Relaxed structures from a DFT study of C on N's site in BN (F-43m)

They can include metastable forms and reference structures, such as a clean host or a free molecule. Learned potentials proposed many of the starting structures, and made any amorphous part.

A periodic cell (B64CN63, charge -1), relaxed in r2SCAN with forces of up to 0.20 eV/Å left:
128
Lattice="-7.2194 0 7.2194 0 7.2194 7.2194 -7.2194 7.2194 0" pbc="T T T"
B -3.606 1.803 1.805
B -5.414 3.611 1.805
B -7.219 5.421 1.806
B -9.016 7.217 1.806
N -2.708 2.706 2.706
N -4.511 4.509 2.706
N -6.316 6.302 2.719
N -8.134 8.12 2.719
B -5.414 1.803 3.612
B -7.22 3.61 3.612
B -3.609 3.607 3.608
B -9.023 5.413 3.61
B -5.419 5.414 3.609
B -10.827 7.216 3.611
B -7.22 7.217 3.602
B -9.023 9.017 3.609
N -4.511 2.706 4.509
N -6.316 4.511 4.511
N -2.706 4.511 4.511
N -8.122 6.314 4.513
N -4.511 6.315 4.512
N -9.926 8.12 4.511
N -6.316 8.12 4.51
N -8.122 9.925 4.512
B -7.219 1.804 5.423
B -9.023 3.608 5.415
B -5.419 3.608 5.415
B -10.829 5.413 5.415
B -7.22 5.411 5.414
B -3.61 5.414 5.415
B -12.632 7.218 5.423
B -9.025 7.216 5.414
B -5.414 7.218 5.412
B -10.829 9.018 5.415
B -7.218 9.023 5.411
B -9.022 10.827 5.415
N -6.315 2.719 6.303
N -8.122 4.512 6.315
N -4.511 4.512 6.315
N -9.924 6.314 6.315
N -6.317 6.316 6.316
N -2.707 6.315 6.315
N -11.717 8.121 6.302
N -8.121 8.12 6.316
N -4.511 8.12 6.315
N -9.924 9.925 6.315
N -6.316 9.925 6.316
N -8.122 11.729 6.315
B -9.015 1.804 7.219
B -10.827 3.61 7.218
B -7.219 3.6 7.219
B -12.633 5.421 7.219
B -9.025 5.412 7.218
B -5.414 5.41 7.22
B -14.433 7.223 7.226
B -10.836 7.217 7.219
B -7.22 7.217 7.218
B -3.606 7.218 7.22
B -12.638 9.018 7.225
B -9.026 9.022 7.22
B -5.413 9.024 7.218
B -10.828 10.827 7.225
B -7.218 10.831 7.22
B -9.023 12.633 7.225
N -8.134 2.718 8.12
N -9.925 4.51 8.12
N -6.316 4.511 8.12
N -11.718 6.303 8.121
N -8.12 6.316 8.12
N -4.511 6.316 8.121
C -13.535 8.12 8.119
N -9.926 8.12 8.12
N -6.316 8.12 8.12
N -2.706 8.12 8.12
N -11.718 9.939 8.12
N -8.12 9.925 8.121
N -4.511 9.925 8.12
N -9.926 11.73 8.121
N -6.316 11.731 8.12
N -8.134 13.522 8.12
B -9.022 3.607 9.018
B -10.829 5.414 9.018
B -7.218 5.41 9.024
B -12.639 7.224 9.019
B -9.027 7.218 9.024
B -5.413 7.217 9.025
B -14.432 9.016 9.019
B -10.836 9.024 9.025
B -7.219 9.023 9.025
B -12.632 10.82 9.025
B -9.024 10.829 9.026
B -10.827 12.631 9.026
N -8.121 4.512 9.925
N -9.924 6.315 9.925
N -6.316 6.316 9.926
N -11.718 8.12 9.938
N -8.121 8.121 9.925
N -4.511 8.119 9.925
N -13.535 9.938 9.938
N -9.924 9.926 9.927
N -6.317 9.925 9.925
N -11.729 11.732 9.926
N -8.122 11.728 9.927
N -9.928 13.533 9.927
B -9.023 5.414 10.828
B -10.829 7.223 10.828
B -7.218 7.218 10.832
B -12.632 9.023 10.821
B -9.025 9.024 10.831
B -14.432 10.827 10.828
B -10.828 10.827 10.829
B -12.631 12.631 10.831
N -8.121 6.315 11.729
N -9.926 8.12 11.73
N -6.316 8.12 11.73
N -11.73 9.926 11.732
N -8.122 9.926 11.728
N -13.535 11.73 11.73
N -9.925 11.73 11.731
N -11.729 13.534 11.728
B -9.023 7.224 12.634
B -10.827 9.025 12.633
B -12.631 10.829 12.633
B -14.432 12.633 12.634
N -8.134 8.12 13.523
N -9.927 9.927 13.534
N -11.729 11.729 13.534
N -13.536 13.522 13.522

A periodic cell (B64CN63, charge +1, net moment 2 μB), relaxed in r2SCAN with forces of up to 0.24 eV/Å left:
128
Lattice="-7.2194 0 7.2194 0 7.2194 7.2194 -7.2194 7.2194 0" pbc="T T T"
N -2.709 2.707 2.707
N -4.509 4.507 2.708
N -6.316 6.303 2.71
N -8.131 8.118 2.708
B -1.809 1.81 3.609
B -3.609 3.608 3.608
B -0.004 3.615 3.609
B -9.023 5.414 3.609
B -5.409 5.406 3.61
B -7.215 7.22 3.6
B -3.604 7.212 3.609
N -4.512 2.704 4.516
N -6.316 4.51 4.513
N -2.706 4.511 4.513
N -8.12 6.316 4.51
N -4.509 6.315 4.51
N -9.927 8.119 4.513
N -6.316 8.12 4.506
N -8.122 9.926 4.509
B -5.416 0 5.417
B -7.218 1.801 5.417
B -3.602 1.81 5.411
B -9.023 3.609 5.414
B -5.409 3.616 5.41
B -1.803 3.608 5.411
B -10.828 5.413 5.414
B -7.218 5.415 5.413
B -3.61 5.414 5.411
B -0.004 5.406 5.41
B -9.021 7.218 5.413
B -5.415 7.219 5.411
B -1.811 7.213 5.41
B -7.217 9.021 5.411
B -3.611 9.023 5.413
B -5.414 10.825 5.413
N -6.318 2.711 6.32
N -8.122 4.514 6.315
N -4.51 4.512 6.318
N -9.923 6.314 6.315
N -6.316 6.316 6.315
N -2.707 6.315 6.318
N -11.727 8.117 6.321
N -8.12 8.121 6.315
N -4.512 8.12 6.315
N -9.925 9.926 6.318
N -6.317 9.924 6.315
N -8.122 11.729 6.318
B -5.384 1.839 7.204
B -7.221 3.617 7.22
B -3.601 3.617 7.212
B -9.022 5.415 7.218
B -5.415 5.418 7.219
B -1.812 5.405 7.212
B -10.821 7.215 7.221
B -7.218 7.219 7.217
B -3.613 7.22 7.219
B -0.03 7.187 7.205
B -9.019 9.021 7.22
B -5.414 9.022 7.218
B -1.812 9.025 7.219
B -7.217 10.823 7.219
B -3.61 10.826 7.218
B -5.411 12.624 7.22
N -8.14 2.725 8.122
N -9.925 4.511 8.12
N -6.316 4.514 8.122
N -11.71 6.295 8.122
N -8.12 6.317 8.121
N -4.512 6.317 8.121
C -13.535 8.116 8.146
N -9.923 8.12 8.122
N -6.316 8.12 8.121
N -2.709 8.121 8.122
N -11.72 9.936 8.127
N -8.12 9.924 8.121
N -4.512 9.924 8.121
N -9.926 11.729 8.125
N -6.316 11.727 8.122
N -8.132 13.523 8.128
B -7.247 1.837 9.01
B -9.033 3.618 9.021
B -5.415 3.617 9.024
B -10.819 5.403 9.021
B -7.219 5.417 9.024
B -3.612 5.416 9.024
B -12.604 7.187 9.01
B -9.02 7.217 9.024
B -5.415 7.22 9.024
B -1.812 7.219 9.024
B -10.821 9.021 9.024
B -7.217 9.021 9.024
B -3.612 9.023 9.024
B -9.021 10.824 9.024
B -5.413 10.823 9.024
B -7.218 12.624 9.025
N -8.122 4.513 9.927
N -9.922 6.314 9.927
N -6.316 6.317 9.928
N -11.719 8.122 9.929
N -8.12 8.12 9.928
N -4.512 8.12 9.928
N -13.534 9.936 9.928
N -9.923 9.926 9.928
N -6.316 9.924 9.928
N -11.73 11.733 9.928
N -8.121 11.726 9.929
N -9.929 13.534 9.929
B -9.023 5.414 10.828
B -5.415 5.416 10.83
B -7.218 7.219 10.828
B -3.611 7.219 10.83
B -12.635 9.02 10.819
B -9.021 9.022 10.83
B -5.415 9.021 10.828
B -10.829 10.827 10.828
B -7.218 10.825 10.83
N -8.12 6.317 11.736
N -9.925 8.121 11.732
N -6.316 8.12 11.736
N -11.731 9.925 11.729
N -8.12 9.924 11.734
N -13.535 11.73 11.732
N -9.926 11.73 11.73
N -11.732 13.536 11.734
N -8.126 8.123 13.54
N -9.928 9.927 13.534
N -11.729 11.727 13.534
N -13.533 13.528 13.539

A periodic cell (B64CN63, charge +2, net moment 1 μB), relaxed in r2SCAN with forces of up to 0.21 eV/Å left:
128
Lattice="-7.2194 0 7.2194 0 7.2194 7.2194 -7.2194 7.2194 0" pbc="T T T"
N -2.709 2.706 2.71
N -4.51 4.507 2.71
N -6.317 6.303 2.716
N -8.132 8.117 2.715
B -1.809 1.813 3.608
B -3.608 3.609 3.604
B -0.006 3.615 3.609
B -5.407 5.406 3.609
B -7.216 7.22 3.602
B -3.604 7.209 3.608
N -4.512 2.704 4.518
N -6.317 4.509 4.516
N -2.706 4.511 4.516
N -8.121 6.315 4.513
N -4.509 6.314 4.515
N -9.928 8.118 4.516
N -6.316 8.12 4.511
N -8.123 9.927 4.514
B -3.601 1.812 5.405
B -5.408 3.617 5.405
B -1.804 3.608 5.41
B -7.218 5.415 5.412
B -3.61 5.413 5.41
B -0.005 5.405 5.405
B -9.021 7.218 5.413
B -5.415 7.219 5.412
B -1.812 7.21 5.404
B -7.217 9.022 5.412
B -3.611 9.022 5.412
B -5.414 10.825 5.412
N -6.32 2.709 6.322
N -8.122 4.513 6.317
N -4.511 4.51 6.321
N -9.924 6.314 6.317
N -6.316 6.316 6.317
N -2.705 6.316 6.321
N -11.729 8.115 6.323
N -8.12 8.12 6.317
N -4.512 8.12 6.317
N -9.927 9.924 6.322
N -6.316 9.924 6.318
N -8.121 11.731 6.321
B -5.383 1.839 7.186
B -7.222 3.618 7.219
B -3.602 3.616 7.206
B -9.023 5.414 7.216
B -5.416 5.419 7.219
B -1.811 5.405 7.206
B -10.82 7.215 7.22
B -7.218 7.219 7.217
B -3.614 7.221 7.219
B -0.03 7.186 7.187
B -9.018 9.02 7.219
B -5.414 9.022 7.217
B -1.813 9.026 7.219
B -7.216 10.822 7.218
B -3.61 10.826 7.216
B -5.41 12.623 7.219
N -8.14 2.725 8.125
N -9.926 4.511 8.123
N -6.317 4.513 8.123
N -11.711 6.296 8.125
N -8.12 6.316 8.123
N -4.512 6.316 8.123
N -9.924 8.119 8.123
N -6.316 8.12 8.123
N -2.708 8.121 8.123
N -11.727 9.93 8.133
N -8.12 9.925 8.123
N -4.511 9.925 8.123
N -9.926 11.73 8.129
N -6.315 11.727 8.124
N -8.125 13.53 8.132
C -13.535 8.118 8.161
B -7.248 1.838 9.01
B -9.033 3.619 9.019
B -5.418 3.617 9.022
B -10.818 5.402 9.02
B -7.22 5.418 9.022
B -3.612 5.417 9.022
B -12.603 7.185 9.011
B -9.019 7.217 9.022
B -5.415 7.22 9.021
B -1.811 7.222 9.022
B -10.821 9.018 9.022
B -7.217 9.021 9.021
B -3.613 9.023 9.022
B -9.02 10.824 9.022
B -5.412 10.823 9.022
B -7.215 12.624 9.022
N -8.122 4.514 9.929
N -9.923 6.315 9.929
N -6.316 6.317 9.929
N -11.719 8.123 9.935
N -8.12 8.12 9.929
N -4.513 8.12 9.929
N -13.534 9.937 9.935
N -9.924 9.926 9.929
N -6.316 9.924 9.929
N -11.73 11.732 9.929
N -8.121 11.728 9.929
N -9.928 13.534 9.929
B -9.024 5.413 10.824
B -5.415 5.416 10.826
B -7.218 7.219 10.823
B -3.611 7.219 10.826
B -12.635 9.02 10.821
B -9.021 9.021 10.826
B -5.415 9.021 10.823
B -10.829 10.827 10.825
B -7.217 10.825 10.826
B -9.023 12.633 10.825
N -8.12 6.317 11.737
N -9.924 8.122 11.735
N -6.316 8.12 11.736
N -11.73 9.926 11.732
N -8.121 9.926 11.733
N -13.535 11.731 11.735
N -9.926 11.73 11.732
N -11.73 13.534 11.733
B -5.414 7.218 12.627
B -7.219 9.022 12.627
B -9.024 10.828 12.632
B -10.828 12.632 12.632
N -8.123 8.125 13.542
N -9.928 9.927 13.536
N -11.729 11.727 13.536
N -13.532 13.531 13.541

A periodic cell (B64CN63, charge +2, net moment 3 μB), relaxed in r2SCAN with forces of up to 0.20 eV/Å left:
128
Lattice="-7.2194 0 7.2194 0 7.2194 7.2194 -7.2194 7.2194 0" pbc="T T T"
B -0.032 1.853 1.838
B -1.813 3.62 1.808
B -3.6 5.401 1.808
B -5.381 7.168 1.838
N -2.704 2.705 2.707
N -4.513 4.511 2.708
N -6.324 6.309 2.708
N -8.117 8.113 2.704
B -1.812 1.815 3.615
B -3.609 3.607 3.607
B -0.007 3.619 3.615
B -5.406 5.402 3.615
B -7.218 7.218 3.615
B -3.6 7.207 3.615
B -5.415 9.023 3.614
N -4.511 2.707 4.512
N -6.318 4.511 4.511
N -2.707 4.51 4.51
N -8.123 6.314 4.512
N -4.512 6.315 4.509
N -9.925 8.118 4.511
N -6.316 8.12 4.51
N -8.12 9.925 4.509
B -7.215 1.803 5.411
B -3.605 1.814 5.408
B -9.024 3.608 5.415
B -5.407 3.618 5.407
B -1.806 3.607 5.412
B -10.828 5.413 5.415
B -7.217 5.417 5.414
B -3.607 5.414 5.412
B -0.006 5.404 5.407
B -9.021 7.218 5.415
B -5.414 7.22 5.414
B -1.808 7.207 5.408
B -7.218 9.02 5.414
B -3.611 9.023 5.415
B -5.415 10.824 5.414
N -6.319 2.719 6.312
N -8.122 4.514 6.316
N -4.509 4.513 6.314
N -9.925 6.316 6.318
N -6.314 6.317 6.316
N -2.706 6.315 6.316
N -11.727 8.116 6.316
N -8.121 8.121 6.317
N -4.511 8.12 6.317
N -9.927 9.926 6.315
N -6.318 9.924 6.316
N -8.122 11.727 6.314
B -5.386 1.851 7.209
B -7.216 3.622 7.218
B -3.599 3.621 7.212
B -9.022 5.415 7.218
B -5.412 5.42 7.218
B -1.813 5.401 7.211
B -10.823 7.22 7.22
B -7.217 7.219 7.217
B -3.613 7.218 7.218
B -9.02 9.022 7.218
B -5.415 9.022 7.217
B -1.809 9.02 7.22
B -7.22 10.82 7.218
B -3.61 10.825 7.218
B -5.416 12.62 7.218
B -7.247 14.389 7.209
N -8.121 2.712 8.118
N -9.926 4.51 8.124
N -6.314 4.515 8.122
N -11.73 6.31 8.118
N -8.121 6.317 8.123
N -4.511 6.317 8.123
C -13.536 8.12 8.087
N -9.926 8.121 8.122
N -6.316 8.12 8.122
N -2.707 8.12 8.122
N -11.717 9.943 8.123
N -8.122 9.923 8.123
N -4.511 9.924 8.123
N -9.925 11.731 8.124
N -6.318 11.726 8.122
N -8.135 13.516 8.124
B -5.41 3.623 9.022
B -7.218 5.42 9.021
B -3.61 5.416 9.023
B -9.019 7.22 9.021
B -5.415 7.219 9.023
B -1.812 7.216 9.02
B -10.82 9.025 9.02
B -7.217 9.021 9.023
B -3.614 9.021 9.022
B -9.022 10.824 9.023
B -5.415 10.82 9.022
B -7.222 12.617 9.023
N -8.119 4.511 9.927
N -9.929 6.316 9.926
N -6.317 6.317 9.928
N -11.733 8.127 9.923
N -8.121 8.119 9.928
N -4.511 8.121 9.928
N -13.528 9.931 9.927
N -9.925 9.924 9.928
N -6.315 9.924 9.928
N -11.729 11.734 9.93
N -8.123 11.725 9.93
N -9.927 13.536 9.928
B -9.024 5.414 10.826
B -5.415 5.417 10.828
B -7.216 7.22 10.825
B -3.613 7.218 10.827
B -9.019 9.023 10.827
B -5.415 9.021 10.826
B -10.827 10.828 10.827
B -7.217 10.824 10.828
B -9.025 12.632 10.827
N -8.121 6.314 11.731
N -9.926 8.123 11.731
N -6.316 8.12 11.736
N -11.729 9.926 11.731
N -8.122 9.926 11.734
N -13.534 11.729 11.731
N -9.926 11.73 11.733
N -11.729 13.534 11.734
B -5.417 7.218 12.63
N -8.124 8.125 13.535
N -9.926 9.924 13.538
N -11.729 11.726 13.536
N -13.533 13.522 13.531

A periodic cell (B140CN139, charge -1), relaxed in r2SCAN:
280
Lattice="0 -10.829 -7.2194 10.829 7.2194 0 7.2194 0 10.829" pbc="T T T"
B 0.008 -10.821 -7.211
C 0.902 -9.926 -6.317
N 2.724 -8.107 -6.316
N 9.911 -4.528 -6.316
B 3.603 -9.025 -5.414
B 1.805 -7.226 -5.415
B 5.415 -7.221 -5.412
B 7.221 -5.416 -5.412
B 9.032 -3.61 -5.415
B 10.837 -1.813 -5.423
N 2.722 -9.926 -4.496
N 0.903 -8.105 -4.497
N 4.515 -8.12 -4.508
N 2.711 -6.314 -4.51
N 6.318 -6.318 -4.509
N 4.516 -4.512 -4.512
N 8.12 -4.516 -4.508
N 6.32 -2.709 -4.514
N 9.911 -2.708 -4.497
B 1.804 -9.024 -3.617
B 3.611 -7.219 -3.609
B 7.219 -7.221 -3.607
B 1.808 -5.415 -3.611
B 5.416 -5.415 -3.609
B 9.024 -5.416 -3.607
B 3.613 -3.61 -3.611
B 7.222 -3.612 -3.61
B 10.828 -3.61 -3.616
B 5.419 -1.806 -3.612
B 9.025 -1.81 -3.611
B 10.835 0.001 -3.611
N 2.709 -8.118 -2.704
N 6.317 -8.122 -2.703
N 4.514 -6.315 -2.705
N 8.12 -6.32 -2.703
N 2.71 -4.511 -2.709
N 6.318 -4.513 -2.706
N 9.924 -4.515 -2.702
N 4.517 -2.709 -2.711
N 8.118 -2.71 -2.702
N 11.731 -2.707 -2.705
N 6.321 -0.904 -2.71
N 9.927 -0.901 -2.705
N 8.123 0.902 -2.709
N 11.734 0.91 -2.703
B 3.608 -9.021 -1.805
B 5.414 -7.218 -1.803
B 3.611 -5.413 -1.805
B 7.22 -5.415 -1.803
B 10.825 -5.416 -1.803
B 1.808 -3.608 -1.806
B 5.416 -3.61 -1.806
B 9.024 -3.612 -1.805
B 12.631 -3.609 -1.808
B 3.612 -1.806 -1.807
B 7.221 -1.807 -1.806
B 10.829 -1.806 -1.81
B 5.416 -0.004 -1.807
B 9.027 -0.001 -1.808
B 12.635 0.002 -1.807
B 7.221 1.803 -1.806
B 10.832 1.807 -1.806
N 4.511 -8.119 -0.901
N 8.12 -8.123 -0.899
N 2.707 -6.313 -0.902
N 6.316 -6.315 -0.901
N 9.925 -6.319 -0.899
N 4.514 -4.511 -0.903
N 8.121 -4.513 -0.9
N 11.729 -4.513 -0.901
N 2.711 -2.709 -0.906
N 6.319 -2.708 -0.903
N 9.927 -2.708 -0.902
N 13.534 -2.706 -0.903
N 0.903 -0.918 -0.919
N 4.517 -0.905 -0.906
N 8.123 -0.903 -0.903
N 11.731 -0.901 -0.903
N 6.318 0.901 -0.904
N 9.927 0.904 -0.903
N 8.121 2.706 -0.903
N 11.732 2.71 -0.903
N 9.926 4.509 -0.904
B 5.414 -9.021 0.002
B 3.608 -7.216 -0.001
B 7.217 -7.219 0.002
B 5.414 -5.413 0
B 9.022 -5.416 0.001
B 12.632 -5.415 0.001
B 3.61 -3.607 -0.002
B 7.219 -3.61 -0.001
B 10.828 -3.611 0
B 14.437 -3.607 -0.001
B 1.805 -1.797 0
B 5.414 -1.806 -0.003
B 9.025 -1.806 -0.002
B 12.633 -1.804 -0.002
B 3.603 -0.001 0
B 7.22 -0.001 -0.001
B 10.829 0.001 -0.002
B 5.411 1.802 0.001
B 9.025 1.806 0
B 12.633 1.809 -0.001
B 7.219 3.607 0.002
B 10.83 3.615 0.001
B 9.024 5.414 0.005
N 6.313 -8.118 0.901
N 4.509 -6.312 0.901
N 8.119 -6.312 0.899
N 11.731 -6.319 0.903
N 2.706 -4.509 0.901
N 6.316 -4.51 0.901
N 9.926 -4.513 0.903
N 13.535 -4.513 0.902
N 4.517 -2.711 0.9
N 8.122 -2.707 0.903
N 11.731 -2.707 0.902
N 15.334 -2.705 0.897
N 2.722 -0.917 0.902
N 6.317 -0.902 0.901
N 9.927 -0.902 0.902
N 13.534 -0.9 0.9
N 4.514 0.902 0.902
N 8.121 0.902 0.902
N 11.73 0.904 0.901
N 6.317 2.705 0.904
N 9.925 2.707 0.903
N 8.116 4.505 0.905
N 11.73 4.511 0.903
B 7.219 -9.024 1.812
B 5.413 -7.217 1.804
B 9.019 -7.221 1.805
B 3.607 -5.41 1.803
B 7.217 -5.415 1.804
B 10.828 -5.417 1.807
B 5.413 -3.608 1.802
B 9.023 -3.611 1.805
B 12.635 -3.61 1.806
B 16.243 -3.604 1.804
B 3.608 -1.804 1.799
B 7.218 -1.804 1.804
B 10.829 -1.805 1.804
B 14.439 -1.802 1.804
B 1.796 0.008 1.797
B 5.41 0 1.804
B 9.024 0 1.804
B 12.633 0.002 1.804
B 7.218 1.804 1.806
B 10.828 1.806 1.805
B 9.023 3.609 1.808
B 12.631 3.616 1.804
B 10.828 5.422 1.806
N 6.301 -9.926 2.691
N 8.121 -8.107 2.692
N 6.313 -6.312 2.704
N 9.928 -6.315 2.707
N 4.51 -4.508 2.706
N 8.12 -4.512 2.707
N 11.733 -4.513 2.708
N 15.338 -4.513 2.706
N 6.316 -2.706 2.707
N 9.927 -2.708 2.707
N 13.536 -2.706 2.706
N 4.514 -0.902 2.708
N 8.121 -0.902 2.707
N 11.731 -0.902 2.706
N 15.337 -0.898 2.703
N 6.316 0.902 2.709
N 9.925 0.902 2.708
N 13.533 0.906 2.705
N 8.12 2.704 2.71
N 11.728 2.708 2.708
N 9.923 4.508 2.711
N 13.535 4.511 2.708
N 11.73 6.301 2.724
B 9.017 -9.033 3.618
B 7.219 -7.226 3.608
B 10.831 -7.22 3.615
B 5.413 -5.413 3.606
B 9.024 -5.419 3.61
B 12.636 -5.415 3.612
B 7.218 -3.609 3.609
B 10.83 -3.612 3.61
B 14.444 -3.609 3.611
B 5.412 -1.802 3.608
B 9.024 -1.806 3.609
B 12.636 -1.805 3.608
B 16.251 -1.804 3.608
B 3.608 0.006 3.611
B 7.217 0 3.61
B 10.829 0 3.61
B 14.439 0.003 3.606
B 5.413 1.806 3.612
B 9.023 1.804 3.612
B 12.632 1.808 3.609
B 10.825 3.61 3.612
B 14.435 3.613 3.607
B 12.626 5.415 3.611
N 8.122 -6.315 4.511
N 11.739 -6.312 4.515
N 6.316 -4.511 4.51
N 9.928 -4.513 4.512
N 13.539 -4.512 4.513
N 4.51 -2.706 4.512
N 8.122 -2.707 4.512
N 11.733 -2.708 4.511
N 15.341 -2.707 4.511
N 6.316 -0.902 4.514
N 9.927 -0.904 4.511
N 13.537 -0.902 4.509
N 17.131 -0.886 4.511
N 4.517 0.905 4.519
N 8.121 0.901 4.514
N 11.731 0.902 4.512
N 15.336 0.91 4.508
N 9.925 2.704 4.516
N 13.534 2.709 4.513
N 11.727 4.507 4.519
N 13.535 6.316 4.516
B 7.221 -5.418 5.412
B 10.831 -5.416 5.416
B 5.414 -3.609 5.412
B 9.025 -3.611 5.413
B 12.638 -3.61 5.414
B 7.219 -1.804 5.415
B 10.831 -1.806 5.414
B 14.445 -1.806 5.412
B 5.414 0.002 5.417
B 9.024 -0.001 5.416
B 12.637 -0.001 5.412
B 16.244 0.001 5.407
B 7.219 1.804 5.418
B 10.829 1.803 5.418
B 14.439 1.806 5.411
B 9.023 3.607 5.419
B 12.63 3.61 5.416
B 14.436 5.417 5.414
N 8.123 -4.512 6.315
N 6.317 -2.708 6.316
N 9.93 -2.709 6.314
N 8.123 -0.904 6.317
N 11.735 -0.904 6.314
N 15.34 -0.902 6.316
N 6.317 0.903 6.319
N 9.927 0.899 6.318
N 13.538 0.903 6.314
N 17.145 0.907 6.316
N 11.732 2.705 6.319
N 15.34 2.709 6.316
N 13.535 4.511 6.318
N 15.34 6.317 6.317
B 7.222 -3.61 7.217
B 9.027 -1.806 7.219
B 7.22 0.001 7.224
B 10.832 -0.004 7.22
B 14.442 -0.002 7.215
B 9.024 1.802 7.225
B 12.635 1.801 7.219
B 16.246 1.805 7.216
B 10.827 3.605 7.223
B 14.44 3.61 7.22
B 16.244 5.417 7.22
N 8.124 -2.713 8.115
N 6.316 -0.904 8.119
N 9.931 -0.906 8.117
N 8.122 0.901 8.121
N 11.739 0.899 8.116
N 9.927 2.706 8.121
N 13.538 2.706 8.121
N 17.146 2.708 8.12
N 15.341 4.512 8.122
B 7.225 -1.805 9.024
B 9.025 -0.001 9.031
B 10.83 1.797 9.024
B 12.633 3.607 9.026
B 16.246 3.611 9.025
B 14.44 5.415 9.026
N 9.943 0.901 9.911
N 11.736 2.706 9.926
N 13.537 4.511 9.927
